Relaxed structures: MgO

Biaxial strain was applied to MgO in the (001) plane. Positive strain is tensile. The atoms and the rest of the lattice relaxed, so that the only stress is the imposed one.

MgO (Fm-3m), -0.5% biaxial strain in the (001) plane, relaxed in PBEsol (Quantum ESPRESSO):
{"group": "I4/mmm", "cell": {"a": 2.967, "c": 4.23}, "sites": [["Mg", "2a", 0, 0, 0], ["O", "2b", 0, 0, 0.5]]}

MgO (Fm-3m), -0.5% biaxial strain in the (001) plane, relaxed in PBE+D3(BJ) (VASP):
{"group": "I4/mmm", "cell": {"a": 2.956, "c": 4.214}, "sites": [["Mg", "2a", 0, 0, 0], ["O", "2b", 0, 0, 0.5]]}

MgO (Fm-3m), -0.5% biaxial strain in the (001) plane, relaxed in vdW-DF-cx (SIESTA):
{"group": "I4/mmm", "cell": {"a": 2.998, "c": 4.272}, "sites": [["Mg", "2a", 0, 0, 0], ["O", "2b", 0, 0, 0.5]]}

MgO (Fm-3m), -1% biaxial strain in the (001) plane, relaxed in PBEsol (Quantum ESPRESSO):
{"group": "I4/mmm", "cell": {"a": 2.952, "c": 4.243}, "sites": [["Mg", "2a", 0, 0, 0], ["O", "2b", 0, 0, 0.5]]}

MgO (Fm-3m), -1% biaxial strain in the (001) plane, relaxed in PBE+D3(BJ) (VASP):
{"group": "I4/mmm", "cell": {"a": 2.941, "c": 4.226}, "sites": [["Mg", "2a", 0, 0, 0], ["O", "2b", 0, 0, 0.5]]}

MgO (Fm-3m), -1% biaxial strain in the (001) plane, relaxed in vdW-DF-cx (SIESTA):
{"group": "I4/mmm", "cell": {"a": 2.983, "c": 4.282}, "sites": [["Mg", "2a", 0, 0, 0], ["O", "2b", 0, 0, 0.5]]}

MgO (Fm-3m), -1.5% biaxial strain in the (001) plane, relaxed in PBEsol (Quantum ESPRESSO):
{"group": "I4/mmm", "cell": {"a": 2.937, "c": 4.258}, "sites": [["Mg", "2a", 0, 0, 0], ["O", "2b", 0, 0, 0.5]]}

MgO (Fm-3m), -1.5% biaxial strain in the (001) plane, relaxed in PBE+D3(BJ) (VASP):
{"group": "I4/mmm", "cell": {"a": 2.926, "c": 4.239}, "sites": [["Mg", "2a", 0, 0, 0], ["O", "2b", 0, 0, 0.5]]}

MgO (Fm-3m), -1.5% biaxial strain in the (001) plane, relaxed in vdW-DF-cx (SIESTA):
{"group": "I4/mmm", "cell": {"a": 2.968, "c": 4.291}, "sites": [["Mg", "2a", 0, 0, 0], ["O", "2b", 0, 0, 0.5]]}

MgO (Fm-3m), -1.5% biaxial strain in the (001) plane, other dimensions held, relaxed in PBEsol (Quantum ESPRESSO):
{"group": "I4/mmm", "cell": {"a": 2.937, "c": 4.216}, "sites": [["Mg", "2a", 0, 0, 0], ["O", "2b", 0, 0, 0.5]]}

MgO (Fm-3m), -1.5% biaxial strain in the (001) plane, other dimensions held, relaxed in PBE+D3(BJ) (VASP):
{"group": "I4/mmm", "cell": {"a": 2.926, "c": 4.201}, "sites": [["Mg", "2a", 0, 0, 0], ["O", "2b", 0, 0, 0.5]]}

MgO (Fm-3m), -1.5% biaxial strain in the (001) plane, other dimensions held, relaxed in vdW-DF-cx (SIESTA):
{"group": "I4/mmm", "cell": {"a": 2.968, "c": 4.261}, "sites": [["Mg", "2a", 0, 0, 0], ["O", "2b", 0, 0, 0.5]]}
